Crystal record: Ba3NiRhO6 (R-3c)

The starting structure is that of Sr3CuRhO6 (C2/c), with Cu replaced by Ni, and Sr replaced by Ba.

Method
VASP relaxed the atoms and the lattice in PBE+U, with PBE PAW potentials (O, Ni_pv, Rh_pv, Ba_sv_GW), a 520 eV cutoff, Gaussian smearing of 0.05 eV, U = 6.2 eV on Ni d and 3×3×3 k-points along the computed cell's own vectors. r2SCAN was run once at that geometry, with no U, from the same starting spins. The spins are collinear and spin–orbit coupling is left out, so no moment has an orbital part. An atom's moment is the part within a sphere round it, so the atoms' moments needn't add up to the cell's. In a test, such moments on V to Ni lay typically 0.2 to 0.4 μB from measured ordered moments. In a test, a search of spin orders like the one below ended with antiparallel spins for three in four known antiferromagnets, and with parallel ones for seven in eight ferromagnets.

Computing times, on virtual CPUs of a shared Intel Xeon server
Method | k-points | Work | Runs | Total CPU time
PBE+U (VASP) | 3×3×3 | 1 cell of 22 atoms, relaxed | 11 | 6.7 h
r2SCAN (VASP) | 3×3×3 | 1 cell of 22 atoms, fixed geometry | 1 | 3.2 h
A total includes any relaxation, mostly from another method's geometry, and further runs for band edges, spin states, other properties or references, whose cells and meshes can differ.

In a metal, r2SCAN tends to overstate moments. The PBE+U formation energy is against the pure elements, each relaxed by the same method but with no U on Ni. It includes the fitted corrections of Wang et al. (2021) that the Materials Project uses: −0.687 eV for each O and −2.541 eV for each Ni. In a test on known compounds, such values lay typically 0.05 eV per atom from measured enthalpies, and over 0.18 in one case of ten. It doesn't show whether the crystal is stable against other compounds.

Results
Property | Method and value
Net spin moment of the 22-atom cell | PBE+U gives 2.00 μB, r2SCAN gives 2.00 μB
Formation energy | PBE+U gives −2.256 eV/atom
Volume | PBE+U gives 15.42 Å³ per atom

In PBE+U the state given has antiparallel spins that don't cancel, and no gap or one of under 0.1 eV. Its spins started with sizes of 3 μB on Ni and 1 μB on Rh. The crystal was first relaxed from a start with parallel spins, and two other patterns of signs were then tried at that geometry. The lower lay 32 meV per atom of Ni or Rh below the first state, so it was relaxed in its turn and is the one given. The first had parallel spins, with a net moment of 6.00 μB for this cell. An order that wasn't tried may lie lower. The relaxation kept the symmetry of the atoms and their starting spins. Any distortions of under 0.02 Å were then averaged out. The crystal started in the space group C2/c and ended in R-3c. That change may belong to this one state at 0 K, and need not be seen in a sample.

Structure
The crystal is trigonal (R-3c). Its 22-atom cell in fractional coordinates:
a, b, c = 6.987, 6.987, 6.987 Å; α, β, γ = 93.28°, 93.28°, 93.28°
O 0.7214 0.4085 0.0279
O 0.5915 0.2786 0.4721
O 0.2786 0.5915 0.9721
O 0.4085 0.7214 0.5279
O 0.9721 0.7786 0.0915
O 0.2214 0.0279 0.4085
O 0.0279 0.2214 0.9085
O 0.7786 0.9721 0.5915
O 0.9085 0.5279 0.7214
O 0.4721 0.0915 0.7786
O 0.5279 0.9085 0.2214
O 0.0915 0.4721 0.2786
Ni 0.25 0.75 0.25
Ni 0.75 0.25 0.75
Rh 0 0.5 0
Rh 0.5 0 0.5
Ba 0.8866 0.1134 0.25
Ba 0.1134 0.8866 0.75
Ba 0.25 0.3866 0.6134
Ba 0.6134 0.75 0.8866
Ba 0.75 0.6134 0.3866
Ba 0.3866 0.25 0.1134

Spin moments in μB, in the same order of atoms:
PBE+U: −0.03 −0.03 −0.03 −0.03 −0.03 −0.03 −0.03 −0.03 −0.03 −0.03 −0.03 −0.03 1.76 1.76 −0.56 −0.56 0.00 0.00 0.00 0.00 0.00 0.00
r2SCAN: 0.00 0.00 0.00 0.00 0.00 0.00 0.00 0.00 0.00 0.00 0.00 0.00 1.56 1.56 −0.52 −0.52 0.00 0.00 0.00 0.00 0.00 0.00